Relaxed structures: HfTiO4

Films of HfTiO4 with (100) faces were cut to different thicknesses. Each has the bulk's composition, and bare surfaces. Indices refer to the conventional cell of the ordered crystal (Pmn21). The in-plane lattice was held at the bulk's, and all atoms relaxed.

The (100) surface of HfTiO4 (Pmn21), 3.9 Å film, relaxed in PBE (Quantum ESPRESSO):
12
Lattice="6.2389 0 0 0 9.3117 0 0 0 14.9592" pbc="T T F"
O 4.684 0.376 6.253
O 1.565 4.155 6.324
O 6.147 7.006 6.683
O 3.143 7.052 6.684
Hf 1.54 6.001 7.007
Ti 4.66 8.001 6.99
Hf 4.699 1.345 7.952
Ti 1.579 3.345 7.969
O 0.092 2.35 8.276
O 3.095 2.396 8.275
O 4.674 8.811 8.636
O 1.555 5.032 8.707

The (100) surface of HfTiO4 (Pmn21), 5.9 Å film, relaxed in PBE (Quantum ESPRESSO):
18
Lattice="6.2389 0 0 0 9.3117 0 0 0 16.9183" pbc="T T F"
O 3.207 7.006 5.875
O 6.16 7.02 5.875
Hf 1.561 6.354 6.687
Ti 4.681 7.612 6.736
O 4.672 0.109 6.898
O 1.553 4.427 6.986
Hf 4.661 1.277 8.459
O 3.035 2.333 8.459
O 0.027 2.363 8.459
Ti 1.542 3.355 8.459
O 4.686 6.934 8.459
O 1.566 7.144 8.459
O 1.553 4.427 9.932
O 4.672 0.109 10.02
Hf 1.561 6.354 10.231
Ti 4.681 7.612 10.182
O 3.207 7.006 11.043
O 6.16 7.02 11.044

The (100) surface of HfTiO4 (Pmn21), 7.8 Å film, relaxed in PBE (Quantum ESPRESSO):
24
Lattice="6.2389 0 0 0 9.3117 0 0 0 18.8775" pbc="T T F"
O 3.173 7.032 6.321
O 6.164 7.019 6.321
O 4.68 0.393 6.406
O 1.561 4.084 6.506
Hf 1.553 6.023 6.718
Ti 4.673 7.953 6.805
Hf 4.681 1.263 8.226
O 0.064 2.372 8.227
O 3.061 2.374 8.228
Ti 1.562 3.399 8.238
O 1.555 5.551 8.603
O 4.675 8.408 8.6
O 4.684 0.895 10.275
O 1.564 3.752 10.277
O 3.178 7.03 10.65
Ti 4.677 8.055 10.64
Hf 1.558 5.918 10.652
O 6.174 7.028 10.65
Ti 1.566 3.297 12.073
Hf 4.686 1.367 12.159
O 4.677 8.739 12.371
O 1.559 5.049 12.471
O 0.075 2.363 12.557
O 3.065 2.376 12.556
